Computed properties of Pt7Ag4 (C2/m)

The starting structure is a calculated one from the Alexandria database (agm003208218).

Our DFT code relaxed the cell in r2SCAN, with our DFT code's soft PAW datasets, plane waves to 500 eV, Gaussian smearing of 0.1 eV. That geometry also served for SG4 (VASP). A copy was also relaxed with PBEsol (our DFT code) and the machine-learned potential PET-OMAD-S.

Computing times, on virtual CPUs of a shared AMD EPYC server
Method | k-points | One run
r2SCAN (our DFT code) | 12×5×12 | 2.9 min on 2 CPUs
r2SCAN (VASP) | 12×5×12 | not given
PBEsol (our DFT code) | 12×5×12 | 1.9 min on 2 CPUs
SG4 (VASP) | 12×5×12 | not given
PET-OMAD-S | n/a | under 1 s on 1 CPU
One run is the wall time to compute the 11-atom cell from scratch, at fixed geometry with those k-points, plus any analysis of its bands, orbitals and charges, which differs between methods.

SG4 is a GGA for solids, built on the semiclassical atom's expansion to fourth order. The density of states is a broadened average over interpolated bands, and can be 20% or more from the value at the Fermi level itself.

The crystal is monoclinic (C2/m). Its primitive cell in extended XYZ format, in Å:
11
Lattice="0 2.7705 0 -1.8648 0 6.7439 9.3176 -1.3853 0.0625" pbc="T T T"
Ag 4.825 0 1.291
Ag 2.628 1.385 5.515
Ag 5.026 0 6.256
Ag 2.427 1.385 0.55
Pt 0 0 0
Pt 0.198 0 4.795
Pt 7.255 1.385 2.011
Pt 2.591 0 3.065
Pt 4.862 1.385 3.741
Pt 7.158 0 4.411
Pt 0.295 1.385 2.395

At 0 K, PBEsol finds no imaginary vibration at the zone centre.

Property | r2SCAN | PBEsol | PET-OMAD-S | SG4
Formation energy (eV/atom) | −0.036 | −0.013 | 0.000 | n/a
Volume per atom (Å³) | 15.86 | 15.47 | 15.47 | n/a
Bulk modulus (GPa) | n/a | 213 | 194 | n/a
Density of states within 0.4 eV of E_F (states/eV per atom) | 0.71 | 0.77 | n/a | 0.78
Shear modulus (GPa) | n/a | 65 | 59 | n/a
Debye temperature from elasticity (K) | n/a | 260 | 246 | n/a
Highest phonon at Γ (cm⁻¹) | n/a | 203 | 197 | n/a

It has no band gap in r2SCAN, and the states at the Fermi level are mainly Pt d.